Computed properties of Pb2Ge4SeTe5 (C2/m)

Pb2Ge4SeTe5 was built from Sn2Ge4SeTe5 (C2/m; itself made from GeTe by substitution) by replacing Sn by Pb.

Method
The geometry is from PBEsol (GPAW, 550 eV cutoff) under symmetry constraints. Single-point runs followed with the hybrid HSE06 (VASP) and r2SCAN (VASP). Values from the machine-learned potential SevenNet-0 follow a separate relaxation.

Computing times, on virtual CPUs of a shared Intel Xeon server
Method | k-points | One run
PBEsol (GPAW) | 8×8×3 | 4.1 min on 8 CPUs
r2SCAN (VASP) | 8×8×3 | not given
TASK (GPAW) | 8×8×3 | 13 min on 8 CPUs
HSE06 (VASP) | 4×4×2 | not given
SevenNet-0 | n/a | under 1 s on 1 CPU
One run is the wall time to compute the 12-atom cell from scratch, at fixed geometry with those k-points, plus any analysis of its bands, orbitals and charges, which differs between methods.

A machine-learned potential finds that this structure, once disturbed, distorts and gains at least 17 meV per atom. Spin-orbit coupling is left out of the properties listed below, though the crystal holds Pb and Te.

Structure
The crystal is monoclinic (C2/m). Its primitive cell in extended XYZ format, in Å:
12
Lattice="7.0452 -2.1202 0.0286 7.0452 2.1202 0.0286 -5.0793 0 10.9745" pbc="T T T"
Ge 12.745 0 2.743
Ge 8.956 0 0.913
Ge 0.055 0 10.118
Ge -3.734 0 8.289
Se -2.54 0 5.487
Pb 6.387 0 6.412
Pb 2.624 0 4.62
Te 7.552 0 3.481
Te 0 0 0
Te 5.187 0 9.309
Te 1.459 0 7.551
Te 3.824 0 1.723

Properties
Property | Method and value
Band gap (eV) | PBEsol gives 0.19, HSE06 gives 0.56, r2SCAN gives 0.35
Formation energy (eV/atom) | PBEsol gives −0.188, SevenNet-0 gives −0.219
Volume per atom (Å³) | PBEsol gives 27.37, SevenNet-0 gives 29.39
Bulk modulus (GPa) | SevenNet-0 gives 38

The PBEsol gap is so narrow that the bands may be crossed or inverted.

Stability
At 0 K, SevenNet-0 finds it unstable, with imaginary vibration at the zone centre (down to 53i cm⁻¹).